Relaxed structures from a DFT study of Ir on B's site in BN (P63/mmc)

They can include metastable forms and reference structures, such as a clean host or a free molecule. Learned potentials proposed many of the starting structures, and made any amorphous part.

A periodic cell (B47IrN48, charge -2), relaxed in r2SCAN+rVV10:
96
Lattice="3.7508 -6.4965 6.5286 -7.5016 0 6.5286 -5.001 -8.662 0" pbc="T T T"
N -2.496 -5.775 1.38
N -0.002 -1.454 1.423
B -3.739 -9.324 1.469
B -1.26 -5.056 1.51
B -3.759 -5.034 1.455
N -3.75 -3.586 1.478
N -1.254 -3.61 1.531
B -2.505 -2.883 1.492
B -0.002 -2.877 1.526
N -2.515 -1.451 1.516
B -1.258 -0.735 1.537
N -4.99 -5.694 1.6
N -6.29 -8 1.746
Ir -4.487 -7.469 2.509
B -3.714 -7.977 4.491
N -5.011 -7.209 4.655
B -6.264 -7.942 4.797
N -2.473 -7.209 4.822
B -7.495 -5.768 4.837
B -4.995 -5.758 4.764
N -6.241 -5.045 4.822
N -3.74 -5.048 4.832
B -6.244 -3.599 4.848
B -7.501 -10.095 4.933
B -4.981 -10.103 4.92
B -2.499 -10.109 4.912
N -6.245 -9.379 4.892
N -3.741 -9.405 4.896
N -1.239 -9.382 4.876
B -1.24 -7.933 4.87
N -7.499 -7.213 4.863
N 0.016 -7.213 4.917
B -2.483 -5.784 4.863
B 0.016 -5.77 4.931
N -1.238 -5.048 4.919
B -3.744 -3.604 4.87
B -1.242 -3.606 4.933
N -4.992 -2.883 4.869
N -2.494 -2.881 4.918
B -3.741 -12.268 4.966
N -2.494 -11.55 4.964
N -4.997 -11.549 4.959
N -8.747 -9.376 4.99
B -8.765 -7.923 4.989
N 1.259 -5.047 4.956
B -5.011 -1.431 4.987
N -9.986 -7.203 5.106
N -6.244 -0.731 5.102
N -11.092 -8.04 7.239
B -10.009 -7.258 7.884
N -2.507 -10.089 8.102
B -3.749 -9.376 8.149
B -1.255 -9.373 8.071
N -1.259 -7.93 8.116
B -0.004 -7.215 8.106
N -7.503 -5.774 8.127
N -6.252 -3.607 8.147
B -3.723 -13.725 8.229
N -6.246 -12.272 8.237
N -3.743 -12.271 8.249
B -4.987 -11.556 8.233
B -2.481 -11.547 8.157
N -9.996 -10.103 8.234
N -4.998 -10.106 8.203
B -8.75 -9.388 8.229
B -6.246 -9.386 8.228
N -8.743 -7.945 8.18
N -6.25 -7.939 8.214
N -3.756 -7.932 8.169
B -7.509 -7.222 8.189
B -5.003 -7.214 8.2
B -2.505 -7.21 8.156
N -5.004 -5.771 8.202
N -2.503 -5.768 8.189
N 0 -5.774 8.155
B -1.245 -5.054 8.198
B -6.256 -5.046 8.165
B -3.751 -5.047 8.223
B -5.003 -2.87 8.226
B -7.496 -11.551 8.259
N -7.492 -10.11 8.261
N -3.75 -3.606 8.252
N -4.99 -11.545 11.381
B -7.495 -10.108 11.436
B -4.989 -10.102 11.386
N -6.239 -9.38 11.412
N -3.74 -9.378 11.386
B -6.244 -12.28 11.51
N -7.494 -11.547 11.507
B -6.231 -7.932 11.457
B -3.727 -7.927 11.516
N -4.989 -7.211 11.515
B -8.748 -12.286 11.578
B -4.977 -5.758 11.576
N -8.758 -13.703 11.697
B -7.499 -14.434 12.116

A periodic cell (B47IrN48, charge -3, atomic moments summing to 0.8 μB), relaxed in r2SCAN+rVV10:
96
Lattice="3.7508 -6.4965 6.5286 -7.5016 0 6.5286 -5.001 -8.662 0" pbc="T T T"
N -3.748 -3.634 1.53
B -3.727 -9.371 1.626
N -3.624 -7.98 1.597
B -2.516 -2.924 1.603
B 0.003 -2.886 1.625
N -2.517 -1.482 1.644
N 0.009 -1.45 1.583
B -1.266 -0.722 1.634
N -6.356 -7.995 1.661
B -3.798 -5.122 1.738
B -1.241 -5.072 1.746
N -1.238 -3.623 1.656
B -2.442 -7.243 1.763
N -2.451 -5.795 1.876
N -4.99 -5.574 2.564
B -4.977 -5.782 4.158
N -4.978 -7.239 4.61
B -6.208 -7.937 4.744
B -3.746 -7.938 4.727
N -6.233 -5.05 4.679
N -3.71 -5.052 4.667
N -3.731 -9.384 4.834
N -7.473 -7.22 4.807
N -2.477 -7.221 4.789
B -7.459 -5.765 4.784
B -2.488 -5.77 4.778
B -6.222 -3.634 4.788
B -3.719 -3.637 4.784
N -4.97 -2.893 4.793
B -3.711 -12.256 4.946
N -4.976 -11.551 4.905
N -2.485 -11.533 4.936
B -7.471 -10.111 4.895
B -4.975 -10.106 4.864
B -2.483 -10.11 4.889
N -8.723 -9.386 4.905
N -6.227 -9.389 4.872
N -1.224 -9.379 4.9
B -8.717 -7.935 4.895
B -1.233 -7.941 4.874
N 0.027 -7.216 4.926
B 0.027 -5.77 4.948
N -1.223 -5.054 4.922
B -1.222 -3.613 4.91
N -2.472 -2.892 4.903
B -4.968 -1.458 4.886
N 1.278 -5.05 4.985
B -1.212 -12.21 5.367
Ir -1.259 -13.129 7.308
N -2.498 -10.13 8.067
B -3.727 -9.421 8.107
B -1.246 -9.421 8.057
N -3.743 -7.964 8.092
N -1.257 -7.966 8.087
B -4.981 -7.238 8.132
B -2.497 -7.245 8.103
N -6.256 -12.298 8.234
B -7.491 -11.573 8.21
N -9.973 -10.132 8.22
N -7.478 -10.131 8.209
N -4.99 -10.132 8.195
B -8.725 -9.406 8.237
B -6.226 -9.41 8.191
N -6.22 -7.963 8.175
B -7.461 -7.235 8.233
B -0.009 -7.249 8.175
N -7.475 -5.791 8.222
N -4.993 -5.792 8.157
N -2.514 -5.8 8.158
B -6.241 -5.063 8.173
B -3.75 -5.071 8.155
B -1.269 -5.079 8.229
N -6.24 -3.621 8.171
N -3.742 -3.631 8.182
B -4.988 -2.902 8.197
B -3.787 -13.755 8.323
B -4.989 -11.583 8.293
B -2.446 -11.612 8.31
N -8.684 -7.968 8.287
N -0.049 -5.811 8.278
N -3.78 -12.3 8.432
N -4.967 -11.543 11.424
B -7.468 -10.107 11.436
B -4.969 -10.104 11.425
N -6.216 -9.374 11.416
N -3.717 -9.382 11.427
N -6.218 -13.711 11.49
B -6.226 -12.252 11.464
N -7.452 -11.527 11.458
B -6.224 -7.938 11.462
B -3.719 -7.945 11.484
N -4.971 -7.219 11.505
N -2.465 -7.222 11.48
B -7.457 -14.442 11.574
B -4.977 -5.777 11.589
N -8.719 -13.729 11.695

A periodic cell (B47IrN48, charge -2), relaxed in r2SCAN+rVV10:
96
Lattice="3.7508 -6.4965 6.5286 -7.5016 0 6.5286 -5.001 -8.662 0" pbc="T T T"
N -3.661 -7.971 1.545
B -3.742 -9.379 1.597
N -6.322 -7.993 1.649
N -3.749 -3.633 1.582
N -1.242 -3.63 1.648
B -2.509 -2.92 1.612
B 0.004 -2.898 1.608
N -2.507 -1.478 1.641
N 0.008 -1.46 1.559
B -1.253 -0.731 1.619
B -2.465 -7.24 1.739
B -1.246 -5.077 1.724
B -3.796 -5.095 1.817
N -2.476 -5.793 1.854
N -4.989 -5.615 2.56
B -4.974 -5.788 4.21
N -4.977 -7.24 4.644
N -3.711 -5.052 4.683
N -6.232 -5.049 4.692
B -6.209 -7.937 4.774
B -3.743 -7.936 4.759
N -7.472 -7.217 4.823
N -2.477 -7.218 4.805
B -7.46 -5.764 4.802
B -2.486 -5.768 4.795
B -6.222 -3.63 4.799
B -3.719 -3.634 4.801
N -4.97 -2.892 4.804
B -3.714 -12.256 4.949
N -4.975 -11.55 4.914
B -7.471 -10.11 4.909
B -4.976 -10.105 4.885
B -2.483 -10.105 4.915
N -8.723 -9.385 4.905
N -6.226 -9.387 4.892
N -3.73 -9.383 4.863
N -1.224 -9.378 4.918
B -8.716 -7.935 4.894
B -1.234 -7.939 4.883
N 0.026 -7.214 4.916
B 0.026 -5.77 4.938
N -1.222 -5.052 4.923
B -1.223 -3.61 4.917
N -2.473 -2.891 4.914
B -4.966 -1.456 4.877
N -2.484 -11.533 4.969
N 1.279 -5.05 4.97
B -1.209 -12.227 5.314
Ir -1.263 -13.179 7.291
N -2.492 -10.125 8.138
B -3.732 -9.415 8.126
B -1.241 -9.409 8.111
N -3.741 -7.964 8.099
N -1.25 -7.961 8.106
B -4.985 -7.241 8.129
B -2.494 -7.241 8.113
B -3.748 -5.072 8.15
N -6.245 -12.296 8.216
B -7.489 -11.574 8.197
N -9.986 -10.126 8.208
N -7.483 -10.131 8.196
N -4.988 -10.133 8.193
B -8.733 -9.407 8.221
B -6.232 -9.411 8.182
N -6.23 -7.965 8.165
B -7.476 -7.241 8.212
B 0 -7.245 8.174
N -7.485 -5.796 8.195
N -4.993 -5.796 8.15
N -2.504 -5.796 8.158
B -6.242 -5.07 8.158
B -1.254 -5.079 8.217
N -6.242 -3.627 8.155
N -3.742 -3.63 8.176
B -4.991 -2.903 8.186
B -3.761 -13.753 8.313
B -4.983 -11.58 8.271
N -8.71 -7.967 8.261
N -0.023 -5.804 8.258
N -3.75 -12.294 8.411
B -2.452 -11.57 8.425
N -4.967 -11.541 11.428
B -7.469 -10.104 11.441
B -4.971 -10.102 11.423
N -6.219 -9.372 11.415
N -3.719 -9.381 11.423
B -6.226 -7.936 11.441
N -2.466 -7.222 11.446
B -7.453 -14.446 11.535
N -6.218 -13.709 11.474
B -6.224 -12.251 11.456
N -7.454 -11.528 11.463
B -3.719 -7.944 11.453
N -4.971 -7.218 11.465
B -4.981 -5.781 11.551
N -8.717 -13.734 11.667

A periodic cell (B47IrN48, charge -4), relaxed in r2SCAN+rVV10:
96
Lattice="3.7508 -6.4965 6.5286 -7.5016 0 6.5286 -5.001 -8.662 0" pbc="T T T"
N -3.746 -3.629 1.493
B -3.712 -9.37 1.647
N -3.6 -7.995 1.636
B -2.521 -2.924 1.599
B 0.002 -2.878 1.632
N 0.01 -1.446 1.601
N -6.379 -8.001 1.683
B -3.794 -5.138 1.672
N -1.236 -3.62 1.657
N -2.524 -1.486 1.662
B -1.276 -0.716 1.654
B -2.434 -7.249 1.779
B -1.239 -5.071 1.756
N -2.435 -5.796 1.888
N -4.993 -5.545 2.548
B -4.978 -5.774 4.115
N -4.979 -7.238 4.582
B -6.207 -7.936 4.723
B -3.747 -7.938 4.696
N -3.71 -5.053 4.656
N -6.234 -5.05 4.668
B -4.974 -10.107 4.85
N -3.733 -9.384 4.811
N -7.472 -7.222 4.805
N -2.476 -7.223 4.773
B -7.46 -5.766 4.775
B -2.487 -5.772 4.764
B -6.223 -3.636 4.788
B -3.719 -3.639 4.779
N -4.97 -2.894 4.799
B -3.707 -12.256 4.938
N -4.977 -11.552 4.899
N -2.485 -11.532 4.9
B -7.471 -10.112 4.896
B -2.484 -10.116 4.86
N -8.722 -9.389 4.92
N -6.227 -9.39 4.863
N -1.224 -9.38 4.88
B -8.719 -7.933 4.906
B -1.232 -7.944 4.864
N 0.028 -7.218 4.935
N -1.222 -5.057 4.92
B -1.221 -3.615 4.907
N -2.472 -2.894 4.902
B -4.969 -1.458 4.911
B 0.032 -5.77 4.955
N 1.275 -5.049 4.993
B 2.531 -5.768 5.105
B -1.223 -12.205 5.424
Ir -1.25 -13.097 7.323
N -2.506 -10.126 8.016
B -1.25 -9.427 8.023
B -3.726 -9.422 8.089
N -3.744 -7.961 8.085
N -1.262 -7.967 8.082
B -4.979 -7.234 8.127
B -2.499 -7.245 8.098
N -6.264 -12.297 8.239
B -7.493 -11.572 8.211
B -2.446 -11.639 8.204
N -9.962 -10.142 8.226
N -7.475 -10.131 8.207
N -4.993 -10.13 8.187
B -8.72 -9.405 8.246
B -6.223 -9.409 8.187
N -6.214 -7.96 8.171
B -0.015 -7.251 8.188
B -7.453 -7.232 8.239
N -7.467 -5.788 8.229
N -4.993 -5.789 8.151
N -2.519 -5.8 8.153
B -6.239 -5.058 8.174
B -3.751 -5.07 8.151
B -1.277 -5.078 8.238
N -6.239 -3.618 8.171
N -3.741 -3.633 8.176
B -4.984 -2.904 8.2
B -3.798 -13.757 8.332
B -4.992 -11.585 8.3
N -8.668 -7.968 8.305
N -0.066 -5.813 8.302
N -3.798 -12.302 8.437
N -4.968 -11.545 11.428
B -7.468 -10.113 11.428
B -4.969 -10.107 11.435
N -6.214 -9.375 11.423
N -3.717 -9.384 11.442
N -6.214 -13.71 11.507
B -6.233 -12.251 11.474
N -7.457 -11.527 11.452
B -6.22 -7.94 11.488
B -3.718 -7.945 11.524
N -2.464 -7.225 11.526
B -7.463 -14.434 11.612
N -4.97 -7.221 11.557
N -8.717 -13.726 11.687

A periodic cell (B47IrN48, charge -1, atomic moments summing to 0.7 μB), relaxed in r2SCAN+rVV10:
96
Lattice="3.7508 -6.4965 6.5286 -7.5016 0 6.5286 -5.001 -8.662 0" pbc="T T T"
N -3.635 -7.956 1.381
B -3.742 -9.373 1.505
N 0.008 -1.453 1.502
N -6.344 -8 1.567
B -2.499 -2.917 1.646
B 0.009 -2.893 1.586
N -2.507 -1.482 1.647
B -1.259 -0.736 1.568
B -2.453 -7.234 1.679
B -1.239 -5.072 1.72
N -3.745 -3.634 1.677
N -1.237 -3.628 1.653
N -2.478 -5.791 1.84
B -3.767 -5.074 1.905
N -4.987 -5.667 2.507
B -4.97 -5.793 4.263
N -4.974 -7.239 4.669
N -3.71 -5.051 4.685
N -6.231 -5.047 4.683
B -6.209 -7.938 4.793
B -3.741 -7.935 4.798
N -7.47 -7.214 4.824
N -2.477 -7.218 4.829
B -7.46 -5.764 4.809
B -2.483 -5.767 4.809
B -6.224 -3.624 4.806
B -3.722 -3.629 4.812
N -4.972 -2.89 4.816
N -4.974 -11.55 4.947
B -7.471 -10.108 4.918
B -4.976 -10.103 4.923
N -8.722 -9.382 4.898
N -6.224 -9.386 4.91
N -3.726 -9.383 4.917
B -8.713 -7.935 4.876
B -1.234 -7.934 4.906
N 0.024 -7.214 4.923
B 0.021 -5.771 4.931
N 1.276 -5.05 4.939
N -1.223 -5.05 4.93
B -1.227 -3.608 4.933
N -2.475 -2.889 4.924
B -4.965 -1.453 4.868
B -3.726 -12.265 4.97
N -2.478 -11.543 5.031
B -2.48 -10.097 4.974
N -1.224 -9.38 4.954
B -1.201 -12.251 5.124
Ir -1.275 -13.198 7.231
N -3.744 -7.965 8.13
B -4.988 -7.241 8.142
B -2.497 -7.244 8.149
N -6.242 -3.625 8.141
N -6.241 -12.299 8.213
B -7.488 -11.576 8.19
N -9.989 -10.119 8.171
N -7.484 -10.134 8.194
N -4.99 -10.135 8.21
B -8.732 -9.407 8.201
B -6.236 -9.41 8.189
B -3.743 -9.408 8.181
B -1.24 -9.408 8.211
N -6.231 -7.966 8.175
N -1.252 -7.968 8.159
B -0.001 -7.251 8.197
B -7.475 -7.239 8.215
N -7.485 -5.794 8.19
N -4.993 -5.796 8.152
N -2.504 -5.799 8.172
B -6.241 -5.07 8.152
B -3.748 -5.074 8.154
B -1.256 -5.083 8.226
N -3.742 -3.629 8.177
B -4.992 -2.9 8.162
B -3.768 -13.764 8.288
B -4.985 -11.579 8.26
N -2.498 -10.123 8.259
N -8.71 -7.967 8.254
N -0.027 -5.809 8.27
N -3.736 -12.295 8.386
B -2.486 -11.54 8.551
N -6.217 -13.707 11.424
B -6.215 -12.256 11.432
N -7.457 -11.533 11.438
N -4.967 -11.541 11.435
B -4.972 -10.1 11.436
N -6.223 -9.372 11.443
N -3.722 -9.379 11.425
B -6.228 -7.934 11.447
B -3.72 -7.941 11.429
N -4.973 -7.216 11.437
N -2.466 -7.221 11.407
B -7.448 -14.449 11.458
B -7.47 -10.097 11.459
B -4.986 -5.784 11.49
N -8.715 -13.73 11.556

A periodic cell (B99IrN100), relaxed in r2SCAN+rVV10:
200
Lattice="12.5026 0 0 6.2513 10.8276 0 0 0 13.0573" pbc="T T T"
N 11.203 0.693 1.235
N 8.734 0.726 1.381
B 9.987 1.445 1.358
N 16.248 9.366 1.379
B 15.003 10.105 1.41
B 17.498 10.092 1.357
B 7.492 1.449 1.505
B 16.253 7.929 1.504
N 13.758 9.387 1.514
N 6.247 0.726 1.573
N 7.498 2.891 1.563
N 10.003 2.889 1.566
B 6.247 3.61 1.632
B 8.753 3.611 1.572
N 6.252 5.053 1.639
N 8.754 5.056 1.598
N 11.252 5.075 1.588
B 5 5.77 1.63
B 7.504 5.776 1.61
B 10.004 5.784 1.567
B 12.509 5.782 1.634
N 5.003 7.213 1.558
N 7.506 7.218 1.596
N 10.011 7.223 1.562
N 12.511 7.225 1.586
N 15.005 7.212 1.571
B 6.253 7.939 1.569
B 8.761 7.937 1.568
B 11.262 7.945 1.572
B 13.76 7.943 1.557
N 6.254 9.383 1.565
N 8.771 9.372 1.59
N 11.263 9.387 1.588
B 10.012 10.106 1.636
B 12.509 10.11 1.558
N 3.752 0.72 1.72
B 4.996 1.445 1.661
N 4.995 2.888 1.696
B 11.243 3.639 1.735
N 3.749 5.046 1.697
N 13.752 5.054 1.72
B 15.002 5.768 1.66
B 7.524 10.082 1.736
B 3.737 3.601 1.781
B 13.737 3.613 1.95
B 2.497 1.427 1.95
N 2.489 2.88 1.953
N 1.335 0.616 2.14
N 12.454 3.013 2.139
Ir 12.117 1.222 2.895
B 8.752 0.724 4.836
B 13.753 9.384 4.835
B 16.255 9.384 4.834
N 15.008 10.109 4.811
B 6.252 0.72 4.879
B 11.267 0.731 4.936
N 5.005 1.442 4.94
N 7.504 1.443 4.856
N 10.009 1.456 4.885
B 5.001 2.886 4.946
B 7.5 2.887 4.891
N 6.251 3.608 4.908
N 8.75 3.611 4.925
B 3.75 5.054 4.945
B 6.249 5.052 4.908
B 8.749 5.055 4.925
N 4.999 5.775 4.907
N 7.499 5.773 4.91
N 9.999 5.775 4.934
N 15.004 5.779 4.939
B 5 7.218 4.889
B 7.502 7.215 4.924
B 10.001 7.218 4.916
B 12.501 7.22 4.901
B 15.002 7.221 4.878
N 6.252 7.938 4.923
N 8.751 7.938 4.933
N 11.251 7.939 4.897
N 13.752 7.942 4.861
N 16.254 7.944 4.854
B 11.252 9.382 4.901
N 12.503 10.105 4.862
N 17.517 10.106 4.884
B 3.76 0.719 5
B 10.001 2.902 4.97
N 3.753 3.611 4.994
B 11.251 5.059 4.99
B 13.755 5.063 5
N 12.502 5.778 4.964
B 6.263 9.376 4.969
B 8.756 9.379 4.989
N 10.004 10.104 4.963
B 1.283 0.716 5.118
N 2.516 1.446 5.098
N 12.533 1.461 5.144
B 2.508 2.892 5.069
B 12.514 2.919 5.117
N 11.251 3.618 5.068
N 13.762 3.622 5.098
N 7.508 10.101 5.068
N 8.752 0.722 8.141
N 13.753 9.384 8.14
N 16.254 9.384 8.14
B 15.003 10.105 8.14
N 1.251 0.721 8.219
N 3.752 0.722 8.209
N 6.252 0.722 8.16
N 11.253 0.722 8.175
B 2.502 1.444 8.226
B 5.002 1.443 8.189
B 7.501 1.444 8.154
B 10.002 1.444 8.168
B 12.503 1.443 8.214
N 2.501 2.887 8.23
N 5.001 2.887 8.19
N 7.502 2.887 8.16
N 10.002 2.887 8.179
N 12.503 2.887 8.219
B 3.752 3.609 8.207
B 6.251 3.609 8.174
B 8.752 3.609 8.172
B 11.252 3.61 8.202
B 13.754 3.61 8.226
N 3.751 5.053 8.189
N 6.252 5.053 8.169
N 8.752 5.053 8.174
N 11.253 5.053 8.198
N 13.753 5.053 8.208
B 5.001 5.774 8.172
B 7.502 5.774 8.171
B 10.002 5.775 8.185
B 12.503 5.775 8.195
B 15.004 5.775 8.187
N 5.001 7.218 8.158
N 7.502 7.218 8.172
N 10.003 7.218 8.18
N 12.503 7.218 8.171
N 15.004 7.218 8.158
B 6.252 7.939 8.17
B 8.752 7.94 8.184
B 11.253 7.94 8.175
B 13.753 7.94 8.157
B 16.254 7.939 8.152
N 6.252 9.383 8.177
N 8.753 9.383 8.197
N 11.253 9.384 8.172
B 7.502 10.105 8.201
B 10.003 10.105 8.196
B 12.503 10.105 8.158
B 17.504 10.105 8.167
N 15.001 10.102 11.346
B 1.247 0.72 11.44
B 6.249 0.719 11.401
B 8.751 0.72 11.358
B 11.254 0.72 11.392
N 4.999 1.441 11.438
N 7.499 1.441 11.375
N 10 1.441 11.366
N 12.503 1.441 11.401
B 4.999 2.884 11.446
B 7.5 2.885 11.401
B 10.002 2.884 11.4
B 12.501 2.882 11.441
N 6.249 3.606 11.425
N 8.75 3.606 11.403
N 11.251 3.606 11.429
B 3.749 5.049 11.446
B 6.25 5.05 11.425
B 8.75 5.05 11.419
B 11.251 5.049 11.437
N 4.999 5.771 11.425
N 7.5 5.771 11.42
N 10 5.771 11.426
N 12.501 5.771 11.439
N 15.002 5.771 11.438
B 5 7.215 11.399
B 7.5 7.215 11.417
B 10 7.215 11.425
B 12.501 7.215 11.417
B 15.002 7.215 11.4
N 6.25 7.937 11.4
N 8.75 7.937 11.424
N 11.251 7.937 11.417
N 13.751 7.937 11.392
N 16.252 7.936 11.373
B 6.251 9.382 11.397
B 8.75 9.382 11.435
B 11.25 9.381 11.416
B 13.751 9.381 11.373
B 16.253 9.381 11.357
N 7.5 10.103 11.427
N 10.001 10.103 11.437
N 12.501 10.103 11.392
N 17.503 10.102 11.365
B 3.748 0.719 11.455
N 2.499 1.44 11.472
B 2.498 2.884 11.476
N 3.749 3.606 11.467
N 13.751 3.606 11.472
B 13.751 5.049 11.455

A periodic cell (B99IrN100, charge +2), relaxed in r2SCAN+rVV10:
200
Lattice="12.5026 0 0 6.2513 10.8276 0 0 0 13.0573" pbc="T T T"
Ir 12.5 1.445 0.402
N 1.362 0.657 1.434
N 11.14 0.658 1.44
N 12.502 3.018 1.433
B 2.558 1.455 1.605
B 9.944 1.455 1.608
N 2.507 2.892 1.594
N 9.994 2.893 1.593
B 11.214 3.655 1.607
B 13.79 3.654 1.606
N 6.25 5.054 1.64
N 6.251 9.376 1.593
B 7.521 10.051 1.606
B 17.484 10.051 1.609
N 3.771 0.718 1.706
N 6.251 0.721 1.704
N 8.73 0.719 1.71
B 5.016 1.449 1.702
B 7.486 1.449 1.703
N 5.003 2.889 1.666
N 7.498 2.89 1.665
B 3.767 3.619 1.656
B 6.251 3.614 1.66
B 8.735 3.619 1.652
N 3.753 5.056 1.669
N 8.749 5.056 1.662
N 11.244 5.073 1.711
N 13.759 5.073 1.711
B 5.004 5.774 1.661
B 7.497 5.773 1.657
B 9.99 5.786 1.7
B 12.502 5.79 1.714
B 15.014 5.786 1.706
N 5 7.216 1.668
N 7.502 7.216 1.662
N 10.002 7.22 1.699
N 12.502 7.223 1.703
N 15.002 7.22 1.709
B 6.251 7.922 1.653
B 8.755 7.926 1.699
B 11.252 7.941 1.704
B 13.752 7.941 1.71
B 16.249 7.926 1.707
N 8.765 9.368 1.708
N 11.255 9.382 1.699
N 13.749 9.383 1.705
N 16.239 9.368 1.713
B 10.015 10.098 1.71
B 12.503 10.106 1.707
B 14.99 10.099 1.715
N 12.504 1.444 4.848
B 1.252 0.722 4.868
B 3.753 0.722 4.9
B 6.253 0.722 4.916
B 8.752 0.722 4.9
B 11.253 0.723 4.867
N 2.502 1.445 4.874
N 5.002 1.444 4.906
N 7.503 1.444 4.906
N 10.003 1.444 4.873
B 2.503 2.889 4.887
B 5.003 2.888 4.907
B 7.502 2.888 4.906
B 10.002 2.889 4.886
B 12.504 2.889 4.868
N 3.752 3.61 4.896
N 6.252 3.61 4.905
N 8.753 3.61 4.895
N 11.253 3.61 4.874
N 13.754 3.61 4.875
B 3.752 5.054 4.908
B 6.253 5.054 4.909
B 8.753 5.054 4.907
B 11.253 5.055 4.901
B 13.754 5.055 4.902
N 5.002 5.776 4.906
N 7.503 5.776 4.905
N 10.003 5.776 4.907
N 12.504 5.775 4.906
N 15.004 5.776 4.908
B 5.002 7.219 4.908
B 7.503 7.219 4.907
B 10.004 7.219 4.917
B 12.504 7.22 4.921
B 15.004 7.219 4.918
N 6.253 7.941 4.896
N 8.753 7.941 4.907
N 11.253 7.941 4.918
N 13.754 7.941 4.919
N 16.254 7.941 4.908
B 6.253 9.384 4.887
B 8.754 9.384 4.901
B 11.254 9.384 4.92
B 13.754 9.384 4.92
B 16.254 9.384 4.901
N 7.503 10.107 4.875
N 10.003 10.107 4.905
N 12.504 10.107 4.918
N 15.004 10.106 4.904
N 17.505 10.107 4.874
N 1.251 0.722 8.143
N 3.751 0.722 8.139
N 6.252 0.722 8.148
N 8.752 0.722 8.138
N 11.253 0.722 8.142
B 2.504 1.444 8.13
B 5.003 1.444 8.14
B 7.501 1.444 8.139
B 9.999 1.444 8.128
B 12.503 1.444 8.125
N 2.501 2.888 8.136
N 5.001 2.888 8.146
N 7.502 2.888 8.145
N 10.002 2.888 8.134
N 12.503 2.888 8.143
B 3.753 3.611 8.137
B 6.252 3.61 8.145
B 8.75 3.611 8.136
B 11.251 3.612 8.129
B 13.755 3.612 8.13
N 3.751 5.053 8.146
N 8.752 5.053 8.145
N 11.253 5.053 8.139
N 13.753 5.053 8.14
B 5.002 5.775 8.145
B 7.502 5.775 8.145
B 10.001 5.776 8.139
B 12.503 5.776 8.138
B 15.005 5.776 8.14
N 5.001 7.219 8.146
N 7.502 7.218 8.146
N 10.002 7.219 8.148
N 15.004 7.219 8.148
B 6.252 7.938 8.137
B 8.752 7.939 8.14
B 11.253 7.94 8.147
B 13.753 7.941 8.147
B 16.253 7.939 8.14
N 6.252 9.384 8.136
N 8.752 9.384 8.14
N 16.254 9.384 8.139
B 7.503 10.103 8.13
B 10.004 10.105 8.138
B 12.503 10.106 8.147
B 15.002 10.105 8.138
B 17.503 10.103 8.129
N 6.252 5.053 8.151
N 12.503 7.219 8.151
N 11.253 9.384 8.151
N 13.753 9.384 8.151
B 1.302 0.692 11.247
B 11.201 0.692 11.247
B 12.503 2.947 11.247
N 2.508 1.444 11.295
N 9.996 1.444 11.295
B 2.515 2.896 11.305
B 9.989 2.896 11.305
N 11.249 3.615 11.297
N 13.757 3.615 11.295
B 6.252 9.368 11.307
N 7.505 10.1 11.297
N 17.501 10.1 11.296
B 3.769 0.716 11.356
B 6.252 0.719 11.415
B 8.735 0.716 11.356
N 5.003 1.444 11.402
N 7.5 1.444 11.402
N 12.503 1.444 11.362
B 5.006 2.887 11.394
B 7.498 2.887 11.394
N 3.751 3.609 11.374
N 6.252 3.609 11.416
N 8.752 3.609 11.374
B 3.753 5.057 11.394
B 6.252 5.053 11.413
B 8.751 5.057 11.394
B 11.249 5.072 11.357
B 13.757 5.072 11.357
N 5.001 5.775 11.416
N 7.502 5.775 11.417
N 10.002 5.777 11.402
N 12.503 5.776 11.39
N 15.004 5.777 11.403
B 4.999 7.215 11.395
B 7.504 7.215 11.395
B 10.005 7.22 11.416
B 12.503 7.224 11.424
B 15.001 7.22 11.416
N 6.252 7.941 11.376
N 8.753 7.939 11.403
N 11.253 7.941 11.436
N 13.753 7.941 11.437
N 16.253 7.939 11.404
B 8.767 9.372 11.357
B 11.257 9.382 11.424
B 13.749 9.382 11.425
B 16.24 9.372 11.357
N 10.004 10.105 11.39
N 12.503 10.106 11.436
N 15.003 10.105 11.39
